Tetragonal Co4Mn2TiSb from first principles

This crystal was modelled from Co2MnGa (Fm-3m) by replacing Ga by Ti, then making a 2 + 2 superlattice of Ti and Sb (001) planes.

VASP relaxed the cell in PBE, with PBE PAW potentials (Ti_sv, Mn_pv, Co, Sb), a 500 eV cutoff, Gaussian smearing of 0.1 eV. A copy was also relaxed with the machine-learned potential PET-OMat-S.

Computing times, on virtual CPUs of a shared server
Method | k-points | One run
PBE (VASP) | 8×8×3 | 3.6 min on 16 CPUs
PET-OMat-S | n/a | under 1 s on 1 CPU
One run is the wall time to compute the 16-atom cell from scratch, at fixed geometry with those k-points, plus any analysis of its bands, orbitals and charges, which differs between methods.

The density of states is a broadened average over interpolated bands, and can be 20% or more from the value at the Fermi level itself. The formation energy's elemental references include antiferromagnetic fcc Mn. The spins were started parallel, and another order may lie lower.

The crystal is tetragonal, P4/nmm (No. 129, origin choice 1), with a = 4.184 Å, c = 11.909 Å. Its sites are Mn 2c (1/2, 0, 0.1289), 2c (0, 1/2, 0.3779); Co 2a (0, 0, 0), 2b (0, 0, 1/2), 4f (0, 0, 0.2582); Sb 2c (0, 1/2, 0.1286); Ti 2c (1/2, 0, 0.3805).

At 0 K, PET-OMat-S finds no imaginary vibration in a supercell of 64 atoms.

Property | PBE | PET-OMat-S
Formation energy (eV/atom) | −0.198 | −0.198
Spin moment per atom (μB) | 1.37 | n/a
Volume per atom (Å³) | 13.03 | 13.02
Bulk modulus (GPa) | n/a | 151
Density of states within 0.4 eV of E_F (states/eV per atom) | 0.47 | n/a

It has no band gap in PBE, and the states at the Fermi level are mainly Co d and Mn d.